Relaxed structures: Cu3Al

Films of Cu3Al with (010) faces were cut to different thicknesses. Each has the bulk's composition, and bare surfaces. Indices refer to the conventional cell of the ordered crystal (P21/m). On the cubic axes of the simpler crystal in which Al and Cu aren't told apart, (010) is of the type {110}. The in-plane lattice was held at the bulk's, and all atoms relaxed.

Cu3Al (P21/m), relaxed in PBEsol:
{"group": "P2_1/m", "cell": {"a": 4.254, "b": 2.728, "c": 8.622, "beta": 103.83}, "sites": [["Al", "2e", 0.1546, 0.25, 0.1394], ["Cu", "2e", 0.1251, 0.75, 0.6227], ["Cu", "2e", 0.3537, 0.25, 0.8759], ["Cu", "2e", 0.3807, 0.75, 0.3807]]}

The (010) surface of Cu3Al (P21/m), 4.0 Å film, relaxed in PBEsol:
12
Lattice="8.6229 -0.0843 0 -0.9799 4.1385 0 0 0 15.692" pbc="T T F"
Al 6.595 3.338 6.403
Cu 5.296 0.51 6.599
Cu 2.88 1.589 6.6
Cu 0.426 2.658 6.564
Al 0.987 0.585 7.846
Cu 7.245 1.335 7.846
Cu 4.749 2.565 7.846
Cu 2.379 3.641 7.846
Cu 5.296 0.51 9.093
Cu 2.88 1.589 9.092
Cu 0.426 2.658 9.128
Al 6.595 3.338 9.289

The (010) surface of Cu3Al (P21/m), 5.4 Å film, relaxed in PBEsol:
16
Lattice="8.6229 -0.0843 0 -0.9799 4.1385 0 0 0 17.0381" pbc="T T F"
Al 6.549 3.355 6.451
Cu 2.924 1.594 6.61
Cu 0.417 2.691 6.58
Cu 5.272 0.429 6.657
Al 1.006 0.636 7.743
Cu 7.225 1.363 7.797
Cu 2.358 3.616 7.818
Cu 4.774 2.497 7.864
Cu 5.285 0.438 9.22
Cu 2.869 1.557 9.174
Cu 0.418 2.692 9.241
Al 6.637 3.418 9.295
Cu 4.719 2.461 10.428
Cu 2.371 3.626 10.381
Cu 7.226 1.363 10.458
Al 1.094 0.699 10.587

The (010) surface of Cu3Al (P21/m), 6.7 Å film, relaxed in PBEsol:
20
Lattice="8.6229 -0.0843 0 -0.9799 4.1385 0 0 0 18.3841" pbc="T T F"
Al 6.598 3.37 6.39
Cu 5.268 0.435 6.645
Cu 2.93 1.577 6.62
Cu 0.411 2.704 6.567
Al 1 0.639 7.742
Cu 7.222 1.364 7.777
Cu 4.77 2.517 7.858
Cu 2.365 3.604 7.856
Cu 5.269 0.467 9.192
Cu 2.866 1.548 9.192
Cu 0.417 2.683 9.192
Al 6.644 3.416 9.192
Cu 4.77 2.517 10.527
Cu 2.365 3.604 10.528
Al 1 0.639 10.642
Cu 7.222 1.364 10.607
Cu 5.268 0.435 11.739
Cu 2.93 1.577 11.764
Cu 0.411 2.704 11.817
Al 6.598 3.37 11.994

The (010) surface of Cu3Al (P21/m), 8.1 Å film, relaxed in PBEsol:
24
Lattice="8.6229 -0.0843 0 -0.9799 4.1385 0 0 0 19.7301" pbc="T T F"
Al 6.597 3.341 6.368
Cu 0.41 2.693 6.53
Cu 5.279 0.454 6.638
Cu 2.947 1.576 6.585
Al 1.02 0.64 7.698
Cu 7.234 1.345 7.801
Cu 4.768 2.532 7.842
Cu 2.37 3.593 7.821
Cu 5.263 0.471 9.224
Cu 2.891 1.54 9.191
Cu 0.424 2.686 9.169
Al 6.627 3.399 9.194
Al 1.016 0.656 10.536
Cu 4.752 2.514 10.539
Cu 2.38 3.583 10.507
Cu 7.219 1.368 10.561
Cu 5.273 0.461 11.909
Cu 2.875 1.522 11.888
Cu 0.409 2.709 11.929
Al 6.623 3.414 12.032
Cu 4.696 2.479 13.145
Cu 2.364 3.6 13.092
Cu 7.233 1.361 13.2
Al 1.046 0.713 13.362
